Relaxed structures: HfTi5N6

A uniaxial stress strained HfTi5N6 along [100]. Positive strain is tensile. Indices refer to the conventional cell of the ordered crystal (C2/m). On the cubic axes of the simpler crystal in which Ti and Hf aren't told apart, [100] is of the type <210>. The atoms and the rest of the lattice relaxed, so that the only stress is the imposed one.

HfTi5N6 (C2/m), -1.6% uniaxial strain along [100], relaxed in PBEsol (VASP):
{"group": "C2/m", "cell": {"a": 9.382, "b": 4.279, "c": 6.06, "beta": 108.25}, "sites": [["Hf", "2c", 0, 0, 0.5], ["N", "2b", 0, 0.5, 0], ["N", "2d", 0, 0.5, 0.5], ["N", "4i", 0.1681, 0, 0.838], ["N", "4i", 0.1706, 0, 0.3316], ["Ti", "2a", 0, 0, 0], ["Ti", "4i", 0.164, 0.5, 0.3233], ["Ti", "4i", 0.1703, 0.5, 0.8403]]}

HfTi5N6 (C2/m), -0.8% uniaxial strain along [100], relaxed in PBEsol (VASP):
{"group": "C2/m", "cell": {"a": 9.458, "b": 4.273, "c": 6.048, "beta": 108.31}, "sites": [["Hf", "2c", 0, 0, 0.5], ["N", "2b", 0, 0.5, 0], ["N", "2d", 0, 0.5, 0.5], ["N", "4i", 0.1681, 0, 0.8381], ["N", "4i", 0.1704, 0, 0.3318], ["Ti", "2a", 0, 0, 0], ["Ti", "4i", 0.1644, 0.5, 0.3236], ["Ti", "4i", 0.1705, 0.5, 0.84]]}

HfTi5N6 (C2/m), +0.8% uniaxial strain along [100], relaxed in PBEsol (VASP):
{"group": "C2/m", "cell": {"a": 9.61, "b": 4.26, "c": 6.026, "beta": 108.46}, "sites": [["Hf", "2c", 0, 0, 0.5], ["N", "2b", 0, 0.5, 0], ["N", "2d", 0, 0.5, 0.5], ["N", "4i", 0.168, 0, 0.8381], ["N", "4i", 0.1701, 0, 0.3321], ["Ti", "2a", 0, 0, 0], ["Ti", "4i", 0.1652, 0.5, 0.324], ["Ti", "4i", 0.1712, 0.5, 0.8396]]}

HfTi5N6 (C2/m), +1.6% uniaxial strain along [100], relaxed in PBEsol (VASP):
{"group": "C2/m", "cell": {"a": 9.687, "b": 4.253, "c": 6.016, "beta": 108.54}, "sites": [["Hf", "2c", 0, 0, 0.5], ["N", "2b", 0, 0.5, 0], ["N", "2d", 0, 0.5, 0.5], ["N", "4i", 0.168, 0, 0.8381], ["N", "4i", 0.1698, 0, 0.3323], ["Ti", "2a", 0, 0, 0], ["Ti", "4i", 0.1655, 0.5, 0.324], ["Ti", "4i", 0.1713, 0.5, 0.8395]]}

HfTi5N6 (C2/m), +1.6% uniaxial strain along [100], other dimensions held, relaxed in PBEsol (VASP):
{"group": "C2/m", "cell": {"a": 9.687, "b": 4.266, "c": 6.046, "beta": 108.66}, "sites": [["Hf", "2c", 0, 0, 0.5], ["N", "2b", 0, 0.5, 0], ["N", "2d", 0, 0.5, 0.5], ["N", "4i", 0.1679, 0, 0.838], ["N", "4i", 0.1697, 0, 0.3324], ["Ti", "2a", 0, 0, 0], ["Ti", "4i", 0.1652, 0.5, 0.3236], ["Ti", "4i", 0.1716, 0.5, 0.8395]]}
